Computed properties of VCr2Se2Te4 (C2/m)

The starting structure is that of CrTe2 (P-3m1), with 1/3 of the Te replaced by Se and 1/3 of the Cr replaced by V in one ordered arrangement.

How was it computed?
Structure relaxed by rVV10 in a DFT program.

Computing times, on virtual CPUs of a shared Intel Xeon (Granite Rapids) server
Method | k-points | One run
rVV10 | 9×9×4 | 48 s on 16 CPUs
One run is the wall time to compute the 9-atom cell from scratch, at fixed geometry with those k-points, plus any analysis of its bands, orbitals and charges, which differs between methods.

The density of states is a broadened average over interpolated bands, and can be 20% or more from the value at the Fermi level itself. Bulk VCr2Se2Te4 was computed with parallel spins. At its relaxed geometry under rVV10, one antiparallel start ends about 55 meV per magnetic atom higher, and no other order was tried. The geometry comes from the rVV10 functional, which tends to make lattice constants too large, by up to about 3%.

What does the calculation predict?
Method | Formation energy (eV/atom) | Spin moment per atom (μB) | Volume per atom (Å³) | Density of states at E_F (states/eV per atom)
rVV10 | −0.279 | 0.65 | 24.81 | 0.52

It has no band gap in rVV10, and the states at the Fermi level are mainly V d, Te p and Cr d.

Where are the atoms?
data_VCr2Se2Te4
_symmetry_space_group_name_H-M 'C2/m'
_symmetry_Int_Tables_number 12
_cell_length_a 13.877
_cell_length_b 3.729
_cell_length_c 9.027
_cell_angle_alpha 90
_cell_angle_beta 107.06
_cell_angle_gamma 90
loop_
_atom_site_label
_atom_site_fract_x
_atom_site_fract_y
_atom_site_fract_z
V1 0 0.5 0
Cr1 0.1572 0 0.3091
Se1 0.6865 0 0.1401
Te1 0.3576 0 0.4765
Te2 0.0437 0 0.8059